Relaxed structures: InGa5N6

The amount of C in InGa5N6 was varied, by putting it in place of one N atom (site 2 of 6) in cells of 36 and 12 atoms. In each cell the atoms and the lattice relaxed.

InGa5N6 (P3m1), relaxed in LDA (VASP):
{"group": "P3m1", "cell": {"a": 3.208, "c": 15.788}, "sites": [["Ga", "1a", 0, 0, 0.1716], ["Ga", "1a", 0, 0, 0.4953], ["Ga", "1c", "2/3", "1/3", 0.0098], ["Ga", "1c", "2/3", "1/3", 0.3335], ["Ga", "1c", "2/3", "1/3", 0.657], ["In", "1a", 0, 0, 0.8343], ["N", "1a", 0, 0, 0.2941], ["N", "1a", 0, 0, 0.6178], ["N", "1a", 0, 0, 0.9707], ["N", "1c", "2/3", "1/3", 0.1323], ["N", "1c", "2/3", "1/3", 0.4559], ["N", "1c", "2/3", "1/3", 0.7777]]}

C substituting for N (site 2 of 6) in InGa5N6 (P3m1), 5.56% C, relaxed in LDA (VASP):
{"group": "P31m", "cell": {"a": 5.558, "c": 15.859}, "sites": [["C", "1a", 0, 0, 0.1322], ["Ga", "1a", 0, 0, 0.0104], ["Ga", "1a", 0, 0, 0.3327], ["Ga", "1a", 0, 0, 0.6565], ["Ga", "2b", "1/3", "2/3", 0.0102], ["Ga", "2b", "1/3", "2/3", 0.3345], ["Ga", "2b", "1/3", "2/3", 0.6559], ["Ga", "3c", 0, 0.3321, 0.1728], ["Ga", "3c", 0, 0.3327, 0.495], ["In", "3c", 0, 0.3343, 0.8345], ["N", "1a", 0, 0, 0.4558], ["N", "1a", 0, 0, 0.7771], ["N", "2b", "1/3", "2/3", 0.1326], ["N", "2b", "1/3", "2/3", 0.457], ["N", "2b", "1/3", "2/3", 0.7762], ["N", "3c", 0, 0.3329, 0.6174], ["N", "3c", 0, 0.3357, 0.9686], ["N", "3c", 0, 0.3361, 0.2958]]}

C substituting for N (site 2 of 6) in InGa5N6 (P3m1), 16.7% C, spin-polarized, relaxed in LDA (VASP):
12
Lattice="3.2038 0 0 -1.6019 2.7746 0 0 0 16.0516" pbc="T T T"
Ga 1.602 0.925 0.122
C 1.602 0.925 2.09
Ga 0 0 2.852
N 0 0 4.798
Ga 1.602 0.925 5.409
N 1.602 0.925 7.351
Ga 0 0 7.965
N 0 0 9.904
Ga 1.602 0.925 10.524
N 1.602 0.925 12.43
In 0 0 13.37
N 0 0 15.481
